Relaxed structures: TiPtSi

Films of TiPtSi with (110) faces were cut to different thicknesses. Each has the bulk's composition, and bare surfaces. Indices refer to the conventional cell of the ordered crystal (F-43m). The in-plane lattice was held at the bulk's, and all atoms relaxed.

The (110) surface of TiPtSi (F-43m), 4.2 Å film, relaxed in PBE (GPAW):
6
Lattice="5.9017 0 0 0 4.1732 0 0 0 15.0843" pbc="T T F"
Pt 4.397 0 6.547
Si 2.939 2.087 6.541
Ti 0.041 2.087 6.576
Ti 2.992 0 8.508
Si 5.89 0 8.544
Pt 1.446 2.087 8.538
